Relaxed structures: HgCr2O4

One point defect at a time was put into HgCr2O4: Hg vacancy; H interstitial. The perfect cell has 28 atoms. Its lattice was held, and the atoms relaxed.

A neutral Hg vacancy in HgCr2O4 (I41/amd), 28-atom cell, spin-polarized, relaxed in r2SCAN:
{"group": "P-4m2", "cell": {"a": 6.16, "c": 8.622}, "sites": [["Cr", "4j", 0, 0.249, 0.6287], ["Cr", "4k", 0.238, 0.5, 0.8804], ["Hg", "1c", 0.5, 0.5, 0.5], ["Hg", "2g", 0, 0.5, 0.2476], ["O", "4j", 0, 0.2076, 0.3948], ["O", "4j", 0, 0.3014, 0.86], ["O", "4k", 0.2083, 0.5, 0.6474], ["O", "4k", 0.2953, 0.5, 0.1049]]}

A neutral Hg vacancy in HgCr2O4 (I41/amd), 28-atom cell, spin-polarized, relaxed in PBEsol:
{"group": "P-4m2", "cell": {"a": 6.141, "c": 8.519}, "sites": [["Cr", "4j", 0, 0.2486, 0.1303], ["Cr", "4k", 0.2392, 0.5, 0.3788], ["Hg", "1b", 0.5, 0.5, 0], ["Hg", "2g", 0, 0.5, 0.7469], ["O", "4j", 0, 0.2043, 0.8937], ["O", "4j", 0, 0.3003, 0.3593], ["O", "4k", 0.2054, 0.5, 0.1452], ["O", "4k", 0.2965, 0.5, 0.6058]]}

A neutral H interstitial in HgCr2O4 (I41/amd), 28-atom cell, spin-polarized, relaxed in r2SCAN:
29
Lattice="0 0 6.1596 -6.1596 0 0 0 -8.622 0" pbc="T T T"
O -4.883 -7.718 0
O -1.272 -7.681 0
Hg -3.104 -6.452 0
Hg -0.023 -4.313 0
O -4.36 -3.101 0
O -1.811 -3.065 0
Cr -4.667 -1.095 0
Cr -1.574 -1.082 0
O -3.141 -1.275 1.236
O -0.034 -0.89 1.265
Cr -6.157 -7.533 1.502
Cr -3.08 -3.256 1.524
O -6.089 -5.557 1.808
O -3.033 -5.232 1.809
H -4.083 -8.024 3.08
O -4.833 -7.415 3.08
O -1.2 -7.304 3.08
Cr -4.557 -5.369 3.08
Cr -1.489 -5.363 3.08
O -4.333 -3.434 3.08
O -1.81 -3.4 3.08
Hg -6.088 -2.198 3.08
Hg -2.321 -0.521 3.08
O -6.089 -5.557 4.352
O -3.033 -5.232 4.351
Cr -3.08 -3.256 4.635
Cr -6.157 -7.533 4.658
O -3.141 -1.275 4.923
O -0.034 -0.89 4.894

A neutral H interstitial in HgCr2O4 (I41/amd), 28-atom cell, spin-polarized, relaxed in PBEsol:
29
Lattice="0 0 6.1412 -6.1412 0 0 0 -8.5189 0" pbc="T T T"
O -4.869 -7.615 0
O -1.246 -7.586 0
Hg -3.076 -6.371 0
Hg -0.022 -4.26 0
O -4.338 -3.065 0
O -1.825 -3.041 0
Cr -4.651 -1.074 0
Cr -1.565 -1.073 0
O -3.131 -1.253 1.22
O -0.028 -0.889 1.249
Cr -6.131 -7.442 1.499
Cr -3.077 -3.219 1.52
O -6.078 -5.48 1.815
O -3.029 -5.179 1.818
H -4.052 -7.938 3.071
O -4.826 -7.328 3.071
O -1.176 -7.223 3.071
Cr -4.552 -5.302 3.071
Cr -1.491 -5.301 3.071
O -4.318 -3.377 3.071
O -1.825 -3.358 3.071
Hg -6.086 -2.171 3.071
Hg -2.324 -0.517 3.071
O -6.078 -5.48 4.326
O -3.029 -5.179 4.323
Cr -6.131 -7.442 4.642
Cr -3.077 -3.219 4.621
O -3.131 -1.253 4.922
O -0.028 -0.889 4.892
